Relaxed structures: VMo3N4

In VMo3N4, every V atom was replaced by Ti or Ta. Each began in the structure of VMo3N4, and the atoms and the lattice relaxed within its symmetry.

VMo3N4 (P-3m1), relaxed in LAK (VASP):
{"group": "P-3m1", "cell": {"a": 2.859, "c": 11.261}, "sites": [["Mo", "1b", 0, 0, 0.5], ["Mo", "2c", 0, 0, 0.2428], ["N", "2d", "1/3", "2/3", 0.6347], ["N", "2d", "1/3", "2/3", 0.882], ["V", "1a", 0, 0, 0]]}

TiMo3N4 (P-3m1), relaxed in PBE (GPAW):
{"group": "P-3m1", "cell": {"a": 2.858, "c": 11.281}, "sites": [["Mo", "1b", 0, 0, 0.5], ["Mo", "2c", 0, 0, 0.2474], ["N", "2d", "1/3", "2/3", 0.6303], ["N", "2d", "1/3", "2/3", 0.8744], ["Ti", "1a", 0, 0, 0]]}

TiMo3N4 (P-3m1), relaxed in LAK (VASP):
{"group": "P-3m1", "cell": {"a": 2.88, "c": 11.374}, "sites": [["Mo", "1b", 0, 0, 0.5], ["Mo", "2c", 0, 0, 0.2461], ["N", "2d", "1/3", "2/3", 0.6326], ["N", "2d", "1/3", "2/3", 0.8771], ["Ti", "1a", 0, 0, 0]]}

TaMo3N4 (P-3m1), relaxed in LAK (VASP):
{"group": "P-3m1", "cell": {"a": 2.885, "c": 11.647}, "sites": [["Mo", "1b", 0, 0, 0.5], ["Mo", "2c", 0, 0, 0.253], ["N", "2d", "1/3", "2/3", 0.6295], ["N", "2d", "1/3", "2/3", 0.8674], ["Ta", "1a", 0, 0, 0]]}

TaMo3N4 (P-3m1), held on the lattice of VMo3N4, relaxed in PBE (GPAW):
{"group": "P-3m1", "cell": {"a": 2.841, "c": 11.167}, "sites": [["Mo", "1b", 0, 0, 0.5], ["Mo", "2c", 0, 0, 0.2534], ["N", "2d", "1/3", "2/3", 0.6269], ["N", "2d", "1/3", "2/3", 0.8681], ["Ta", "1a", 0, 0, 0]]}

TaMo3N4 (P-3m1), held on the lattice of VMo3N4, relaxed in LDA (VASP):
{"group": "P-3m1", "cell": {"a": 2.802, "c": 11.01}, "sites": [["Mo", "1b", 0, 0, 0.5], ["Mo", "2c", 0, 0, 0.2532], ["N", "2d", "1/3", "2/3", 0.6269], ["N", "2d", "1/3", "2/3", 0.868], ["Ta", "1a", 0, 0, 0]]}

TaMo3N4 (P-3m1), held on the lattice of VMo3N4, relaxed in LAK (VASP):
{"group": "P-3m1", "cell": {"a": 2.858, "c": 11.266}, "sites": [["Mo", "1b", 0, 0, 0.5], ["Mo", "2c", 0, 0, 0.253], ["N", "2d", "1/3", "2/3", 0.6283], ["N", "2d", "1/3", "2/3", 0.8684], ["Ta", "1a", 0, 0, 0]]}
